Relaxed structures: SnGe5

Hydrostatic pressure was applied to SnGe5. The atoms and the lattice relaxed at each pressure.

SnGe5 (Cm), relaxed in LDA (CP2K):
{"group": "Cm", "cell": {"a": 15.074, "b": 4.039, "c": 9.659, "beta": 105.93}, "sites": [["Ge", "2a", 0.037, 0.5, 0.1467], ["Ge", "2a", 0.0953, 0.5, 0.7523], ["Ge", "2a", 0.134, 0, 0.2009], ["Ge", "2a", 0.2079, 0, 0.4563], ["Ge", "2a", 0.2432, 0.5, 0.927], ["Ge", "2a", 0.2573, 0, 0.0755], ["Ge", "2a", 0.2987, 0.5, 0.5295], ["Ge", "2a", 0.3577, 0.5, 0.7911], ["Ge", "2a", 0.4073, 0, 0.2574], ["Ge", "2a", 0.4189, 0.5, 0.4044], ["Sn", "2a", 0.0801, 0, 0.5872], ["Sn", "2a", 0.4626, 0, 0.8717]]}

SnGe5 (Cm), at 0.5 GPa, relaxed in PBEsol (GPAW):
{"group": "Cm", "cell": {"a": 15.262, "b": 4.095, "c": 9.788, "beta": 105.82}, "sites": [["Ge", "2a", 0.037, 0.5, 0.147], ["Ge", "2a", 0.0951, 0.5, 0.7526], ["Ge", "2a", 0.1339, 0, 0.2002], ["Ge", "2a", 0.2081, 0, 0.4557], ["Ge", "2a", 0.2433, 0.5, 0.9273], ["Ge", "2a", 0.2575, 0, 0.0755], ["Ge", "2a", 0.2987, 0.5, 0.5295], ["Ge", "2a", 0.3574, 0.5, 0.7906], ["Ge", "2a", 0.4073, 0, 0.2577], ["Ge", "2a", 0.4191, 0.5, 0.4045], ["Sn", "2a", 0.0802, 0, 0.587], ["Sn", "2a", 0.4624, 0, 0.8722]]}

SnGe5 (Cm), at 0.5 GPa, relaxed in LDA (CP2K):
{"group": "Cm", "cell": {"a": 15.038, "b": 4.028, "c": 9.635, "beta": 105.94}, "sites": [["Ge", "2a", 0.037, 0.5, 0.1468], ["Ge", "2a", 0.0952, 0.5, 0.7524], ["Ge", "2a", 0.134, 0, 0.2007], ["Ge", "2a", 0.2079, 0, 0.4562], ["Ge", "2a", 0.2432, 0.5, 0.9271], ["Ge", "2a", 0.2573, 0, 0.0755], ["Ge", "2a", 0.2987, 0.5, 0.5295], ["Ge", "2a", 0.3576, 0.5, 0.791], ["Ge", "2a", 0.4073, 0, 0.2574], ["Ge", "2a", 0.4189, 0.5, 0.4045], ["Sn", "2a", 0.0801, 0, 0.5871], ["Sn", "2a", 0.4626, 0, 0.8717]]}

SnGe5 (Cm), at 1 GPa, relaxed in PBEsol (GPAW):
{"group": "Cm", "cell": {"a": 15.227, "b": 4.084, "c": 9.763, "beta": 105.83}, "sites": [["Ge", "2a", 0.037, 0.5, 0.1472], ["Ge", "2a", 0.0951, 0.5, 0.7527], ["Ge", "2a", 0.1338, 0, 0.2001], ["Ge", "2a", 0.2081, 0, 0.4556], ["Ge", "2a", 0.2433, 0.5, 0.9274], ["Ge", "2a", 0.2575, 0, 0.0756], ["Ge", "2a", 0.2987, 0.5, 0.5294], ["Ge", "2a", 0.3573, 0.5, 0.7906], ["Ge", "2a", 0.4073, 0, 0.2577], ["Ge", "2a", 0.4192, 0.5, 0.4046], ["Sn", "2a", 0.0803, 0, 0.5869], ["Sn", "2a", 0.4624, 0, 0.8723]]}

SnGe5 (Cm), at 1 GPa, relaxed in LDA (CP2K):
{"group": "Cm", "cell": {"a": 15.003, "b": 4.018, "c": 9.612, "beta": 105.94}, "sites": [["Ge", "2a", 0.037, 0.5, 0.1469], ["Ge", "2a", 0.0952, 0.5, 0.7524], ["Ge", "2a", 0.1339, 0, 0.2006], ["Ge", "2a", 0.2079, 0, 0.4561], ["Ge", "2a", 0.2433, 0.5, 0.9271], ["Ge", "2a", 0.2573, 0, 0.0756], ["Ge", "2a", 0.2988, 0.5, 0.5295], ["Ge", "2a", 0.3576, 0.5, 0.791], ["Ge", "2a", 0.4073, 0, 0.2574], ["Ge", "2a", 0.4189, 0.5, 0.4045], ["Sn", "2a", 0.0802, 0, 0.5871], ["Sn", "2a", 0.4626, 0, 0.8718]]}

SnGe5 (Cm), at 1.5 GPa, relaxed in PBEsol (GPAW):
{"group": "Cm", "cell": {"a": 15.193, "b": 4.073, "c": 9.74, "beta": 105.84}, "sites": [["Ge", "2a", 0.037, 0.5, 0.1473], ["Ge", "2a", 0.0951, 0.5, 0.7529], ["Ge", "2a", 0.1338, 0, 0.1999], ["Ge", "2a", 0.2081, 0, 0.4554], ["Ge", "2a", 0.2433, 0.5, 0.9274], ["Ge", "2a", 0.2575, 0, 0.0756], ["Ge", "2a", 0.2988, 0.5, 0.5294], ["Ge", "2a", 0.3572, 0.5, 0.7905], ["Ge", "2a", 0.4072, 0, 0.2577], ["Ge", "2a", 0.4192, 0.5, 0.4046], ["Sn", "2a", 0.0804, 0, 0.5869], ["Sn", "2a", 0.4624, 0, 0.8724]]}

SnGe5 (Cm), at 1.5 GPa, relaxed in LDA (CP2K):
{"group": "Cm", "cell": {"a": 14.969, "b": 4.009, "c": 9.59, "beta": 105.95}, "sites": [["Ge", "2a", 0.037, 0.5, 0.147], ["Ge", "2a", 0.0952, 0.5, 0.7525], ["Ge", "2a", 0.1339, 0, 0.2005], ["Ge", "2a", 0.208, 0, 0.456], ["Ge", "2a", 0.2433, 0.5, 0.9272], ["Ge", "2a", 0.2573, 0, 0.0756], ["Ge", "2a", 0.2988, 0.5, 0.5295], ["Ge", "2a", 0.3575, 0.5, 0.791], ["Ge", "2a", 0.4073, 0, 0.2574], ["Ge", "2a", 0.4189, 0.5, 0.4046], ["Sn", "2a", 0.0803, 0, 0.587], ["Sn", "2a", 0.4625, 0, 0.8718]]}

SnGe5 (Cm), at 2 GPa, relaxed in r2SCAN (GPAW):
{"group": "Cm", "cell": {"a": 15.178, "b": 4.061, "c": 9.722, "beta": 105.93}, "sites": [["Ge", "2a", 0.037, 0.5, 0.147], ["Ge", "2a", 0.0954, 0.5, 0.753], ["Ge", "2a", 0.1339, 0, 0.2005], ["Ge", "2a", 0.208, 0, 0.4559], ["Ge", "2a", 0.2434, 0.5, 0.9273], ["Ge", "2a", 0.2574, 0, 0.0758], ["Ge", "2a", 0.2987, 0.5, 0.5292], ["Ge", "2a", 0.3572, 0.5, 0.7906], ["Ge", "2a", 0.4074, 0, 0.2573], ["Ge", "2a", 0.4189, 0.5, 0.4045], ["Sn", "2a", 0.0803, 0, 0.587], ["Sn", "2a", 0.4625, 0, 0.8719]]}

SnGe5 (Cm), at 2 GPa, relaxed in PBEsol (GPAW):
{"group": "Cm", "cell": {"a": 15.161, "b": 4.062, "c": 9.717, "beta": 105.85}, "sites": [["Ge", "2a", 0.0369, 0.5, 0.1474], ["Ge", "2a", 0.0951, 0.5, 0.753], ["Ge", "2a", 0.1338, 0, 0.1997], ["Ge", "2a", 0.2081, 0, 0.4553], ["Ge", "2a", 0.2433, 0.5, 0.9275], ["Ge", "2a", 0.2575, 0, 0.0757], ["Ge", "2a", 0.2988, 0.5, 0.5293], ["Ge", "2a", 0.3571, 0.5, 0.7904], ["Ge", "2a", 0.4072, 0, 0.2577], ["Ge", "2a", 0.4193, 0.5, 0.4047], ["Sn", "2a", 0.0805, 0, 0.5868], ["Sn", "2a", 0.4623, 0, 0.8724]]}

SnGe5 (Cm), at 2 GPa, relaxed in LDA (CP2K):
{"group": "Cm", "cell": {"a": 14.937, "b": 3.999, "c": 9.568, "beta": 105.95}, "sites": [["Ge", "2a", 0.0369, 0.5, 0.1471], ["Ge", "2a", 0.0952, 0.5, 0.7526], ["Ge", "2a", 0.1339, 0, 0.2003], ["Ge", "2a", 0.208, 0, 0.4559], ["Ge", "2a", 0.2433, 0.5, 0.9273], ["Ge", "2a", 0.2573, 0, 0.0756], ["Ge", "2a", 0.2988, 0.5, 0.5295], ["Ge", "2a", 0.3574, 0.5, 0.7909], ["Ge", "2a", 0.4073, 0, 0.2574], ["Ge", "2a", 0.419, 0.5, 0.4046], ["Sn", "2a", 0.0803, 0, 0.587], ["Sn", "2a", 0.4625, 0, 0.8719]]}
